Relaxed structures: Na

Hydrostatic pressure was applied to Na. The atoms and the lattice relaxed at each pressure.

Na (Im-3m), relaxed in r2SCAN+D3(BJ) (VASP):
{"group": "Im-3m", "cell": {"a": 4.202}, "sites": [["Na", "2a", 0, 0, 0]]}

Na (Im-3m), relaxed in PW91 (SIESTA):
{"group": "Im-3m", "cell": {"a": 4.181}, "sites": [["Na", "2a", 0, 0, 0]]}

Na (Im-3m), at 2 GPa, relaxed in PBE (Quantum ESPRESSO) (doubtful):
{"group": "Im-3m", "cell": {"a": 3.962}, "sites": [["Na", "2a", 0, 0, 0]]}

Na (Im-3m), at 2 GPa, relaxed in r2SCAN+D3(BJ) (VASP):
{"group": "Im-3m", "cell": {"a": 3.918}, "sites": [["Na", "2a", 0, 0, 0]]}

Na (Im-3m), at 2 GPa, relaxed in PW91 (SIESTA):
{"group": "Im-3m", "cell": {"a": 3.946}, "sites": [["Na", "2a", 0, 0, 0]]}

Na (Im-3m), at 4 GPa, relaxed in PBE (Quantum ESPRESSO) (doubtful):
{"group": "Im-3m", "cell": {"a": 3.815}, "sites": [["Na", "2a", 0, 0, 0]]}

Na (Im-3m), at 4 GPa, relaxed in r2SCAN+D3(BJ) (VASP):
{"group": "Im-3m", "cell": {"a": 3.772}, "sites": [["Na", "2a", 0, 0, 0]]}

Na (Im-3m), at 4 GPa, relaxed in PW91 (SIESTA):
{"group": "Im-3m", "cell": {"a": 3.8}, "sites": [["Na", "2a", 0, 0, 0]]}

Na (Im-3m), at 6 GPa, relaxed in PBE (Quantum ESPRESSO):
{"group": "Im-3m", "cell": {"a": 3.711}, "sites": [["Na", "2a", 0, 0, 0]]}

Na (Im-3m), at 6 GPa, relaxed in LDA (GPAW):
{"group": "Im-3m", "cell": {"a": 3.616}, "sites": [["Na", "2a", 0, 0, 0]]}

Na (Im-3m), at 6 GPa, relaxed in r2SCAN+D3(BJ) (VASP):
{"group": "Im-3m", "cell": {"a": 3.696}, "sites": [["Na", "2a", 0, 0, 0]]}

Na (Im-3m), at 6 GPa, relaxed in PW91 (SIESTA):
{"group": "Im-3m", "cell": {"a": 3.695}, "sites": [["Na", "2a", 0, 0, 0]]}
